Monoclinic KHTe from first principles

This crystal was built from NaHSe (P21/m) by replacing Se by Te, then replacing Na by K.

Structure relaxed by PBEsol in our DFT code. Relaxed separately: the hybrid HSE06 (our DFT code), the hybrid r2SCAN50+SOC (our DFT code) and the machine-learned potential MACE-MPA-0.

Computing times, on virtual CPUs of a shared AMD EPYC server
Method | k-points | One run
PBEsol (our DFT code) | 6×5×4 | 28 s on 1 CPU
r2SCAN (GPAW) | 6×5×4 | not given
HSE06 (our DFT code) | 4×4×3 | 42 s on 1 CPU
r2SCAN50+SOC (our DFT code) | 4×4×3 | 3.2 min on 4 CPUs
HSE06 (VASP) | 4×4×3 | not given
MACE-MPA-0 | n/a | under 1 s on 1 CPU
One run is the wall time to compute the 6-atom cell from scratch, at fixed geometry with those k-points, plus any analysis of its bands, orbitals and charges, which differs between methods. Semilocal runs correct the energies, forces and stresses of HSE06 (our DFT code), r2SCAN50+SOC (our DFT code) and HSE06 (VASP) for a coarse k-mesh, and a single run's time leaves them out.

r2SCAN50 is a global hybrid on r2SCAN. r2SCAN50 typically makes a semiconductor's gap 2.2 eV too wide. The HSE06 k-mesh is coarse, which can put its gap about 0.1 eV off.

The crystal is monoclinic (P21/m). Its primitive cell in fractional coordinates:
a, b, c = 4.755, 5.359, 7.174 Å; α, β, γ = 90°, 105.07°, 90°
H 0.5394 0.25 0.911
H 0.4606 0.75 0.089
K 0.2653 0.25 0.2462
K 0.7347 0.75 0.7538
Te 0.2251 0.25 0.7356
Te 0.7749 0.75 0.2644

At 0 K, PBEsol finds almost no stiffness against one strain, though vdW-DF3-opt2 in the program Quantum ESPRESSO finds no imaginary vibration at the zone centre.

Property | Method and value
Band gap (eV) | PBEsol gives 2.36, HSE06 gives 3.38, r2SCAN50+SOC gives 5.48
Formation energy (eV/atom) | PBEsol gives −0.495, HSE06 gives −0.592, MACE-MPA-0 gives −0.562
Volume per atom (Å³) | PBEsol gives 29.42, HSE06 gives 31.78, r2SCAN50+SOC gives 30.76, MACE-MPA-0 gives 31.38
Mean static permittivity | PBEsol gives 6.5
Harmonic-mean electron mass (m_e) | HSE06 gives 0.366
Harmonic-mean hole mass (m_e) | PBEsol gives 0.59, HSE06 gives 0.78
Mean electronic permittivity | PBEsol gives 3.85

In PBEsol the gap is nearly direct; the valence edge is mainly Te p; the conduction edge is mainly Te p and H s. r2SCAN in the program GPAW disagrees on the harmonic-mean electron mass, giving 0.675 m_e. The hybrid HSE06 in the program VASP disagrees on the harmonic-mean electron mass, giving 0.620 m_e. The cohesive energies that follow leave out zero-point motion and spin-orbit coupling. Auxiliary-field quantum Monte Carlo (AFQMC, in our DFT code with VASP) gives a cohesive energy of 2.48 ± 0.05 eV/atom at the PBEsol geometry, while PBEsol gives 2.52, r2SCAN gives 2.46, Hartree-Fock gives 1.59 and the RPA on Hartree-Fock's orbitals gives 2.28.